Computed properties of Mo3Ni2 (R-3m)

Mo3Ni2 was built from Mo3Co2 (R-3m; itself made from Mo by substitution) by replacing Co by Ni.

Method
The geometry is from PBEsol (our DFT code, 420 eV cutoff) under symmetry constraints. Single-point runs followed with r2SCAN (VASP). Values from the hybrid HSE06 (our DFT code) and the machine-learned potential PET-OMat-S follow a separate relaxation.

Computing times, on virtual CPUs of a shared AMD EPYC server
Method | k-points | One run
PBEsol (our DFT code) | 16×16×16 | 78 s on 1 CPU
r2SCAN (VASP) | 16×16×16 | not given
HSE06 (our DFT code) | 13×13×13 | 47 s on 16 CPUs
PET-OMat-S | n/a | under 1 s on 1 CPU
One run is the wall time to compute the 5-atom cell from scratch, at fixed geometry with those k-points, plus any analysis of its bands, orbitals and charges, which differs between methods.

A machine-learned potential finds that this structure, once disturbed, distorts and gains at least 210 meV per atom. The properties listed below are for a state with no moment on Ni. HSE06 tends to make a metal's bands too wide and its moments too large, so a GGA is often nearer to measurement. The density of states is a broadened average over interpolated bands, and can be 20% or more from the value at the Fermi level itself.

Structure
The crystal is trigonal, R-3m (No. 166, hexagonal axes), with a = 2.678 Å, c = 33.004 Å. Its sites are Ni 6c (0, 0, 0.3037); Mo 6c (0, 0, 0.0920), 3b (0, 0, 1/2).

Properties
Property | Method and value
Formation energy (eV/atom) | PBEsol gives 0.271, HSE06 gives 0.429, PET-OMat-S gives 0.257
Volume per atom (Å³) | PBEsol gives 13.66, HSE06 gives 13.75, PET-OMat-S gives 14.11
Density of states at E_F (states/eV per atom) | PBEsol gives 1.10, HSE06 gives 0.65, r2SCAN gives 1.00
Highest phonon at Γ (cm⁻¹) | PBEsol gives 268, PET-OMat-S gives 266

It has no band gap in PBEsol, and the states at the Fermi level are mainly Mo d and Ni d. It has none in HSE06 either.

Stability
At 0 K, PBEsol finds a vibration that is very soft or unstable. In PBEsol it is unstable against its elements.